Relaxed structures: CuO

In CuO, one O atom in 18 was replaced by N or Cl. All runs used one cell of 36 atoms, in which the atoms and the lattice relaxed.

N substituting for O in CuO (P63mc), 1 in 18, relaxed in PBEsol (Quantum ESPRESSO):
{"group": "R3m", "cell": {"a": 9.222, "c": 16.046}, "sites": [["Cu", "3a", 0, 0, 0.2838], ["Cu", "3a", 0, 0, 0.616], ["Cu", "3a", 0, 0, 0.9515], ["Cu", "9b", 0.1044, 0.2087, 0.1125], ["Cu", "9b", 0.1091, 0.5546, 0.1143], ["Cu", "9b", 0.1105, 0.2209, 0.7845], ["Cu", "18c", 0.0047, 0.3354, 0.282], ["N", "3a", 0, 0, 0.0644], ["O", "3a", 0, 0, 0.4014], ["O", "3a", 0, 0, 0.7338], ["O", "9b", 0.11, 0.555, 0.5691], ["O", "9b", 0.1104, 0.2208, 0.2318], ["O", "9b", 0.1109, 0.2217, 0.5661], ["O", "18c", 0.0021, 0.3342, 0.7339]]}

Cl substituting for O in CuO (P63mc), 1 in 18, relaxed in PBEsol (Quantum ESPRESSO):
{"group": "R3m", "cell": {"a": 9.343, "c": 16.135}, "sites": [["Cl", "3a", 0, 0, 0.0661], ["Cu", "3a", 0, 0, 0.2801], ["Cu", "3a", 0, 0, 0.6119], ["Cu", "3a", 0, 0, 0.9252], ["Cu", "9b", 0.0651, 0.5326, 0.7921], ["Cu", "9b", 0.1076, 0.2153, 0.452], ["Cu", "9b", 0.1092, 0.5546, 0.4416], ["Cu", "18c", 0.0028, 0.3405, 0.6164], ["O", "3a", 0, 0, 0.3989], ["O", "3a", 0, 0, 0.7308], ["O", "9b", 0.1023, 0.5512, 0.5607], ["O", "9b", 0.1082, 0.5541, 0.2371], ["O", "9b", 0.1087, 0.5544, 0.906], ["O", "18c", 0.0015, 0.3401, 0.067]]}
